Relaxed structures: Ta3CN2

Films of Ta3CN2 with (010) faces were cut to different thicknesses. Each has the bulk's composition, and bare surfaces. Indices refer to the conventional cell of the ordered crystal (Amm2). On the hexagonal axes of the simpler crystal in which C and N aren't told apart, (010) is of the type {10-10}. The in-plane lattice was held at the bulk's, and all atoms relaxed.

The (010) surface of Ta3CN2 (Amm2), 18.4 Å film, relaxed in PBE:
24
Lattice="2.9333 0.0002 0 -0.0003 5.2166 0 0 0 30.4424" pbc="T T F"
N 0 3.656 6.48
Ta 1.466 4.909 6.927
C 0 0.576 8.275
Ta 0 2.674 8.313
Ta 1.467 0.033 9.841
N 0 3.635 10.107
N 0 1.042 11.106
Ta 1.467 2.633 11.395
Ta 0 0.064 12.914
C 0 3.198 12.918
Ta 1.466 2.633 14.445
N 0 1.031 14.718
N 0 3.639 15.724
Ta 1.467 0.025 15.997
C 0 0.589 17.524
Ta 0 2.672 17.529
Ta 1.467 0.025 19.047
N 0 3.651 19.337
N 0 1.027 20.335
Ta 1.467 2.641 20.602
Ta 0 0.066 22.13
C 0 3.184 22.167
Ta 1.467 2.301 23.515
N 0 1.048 23.962
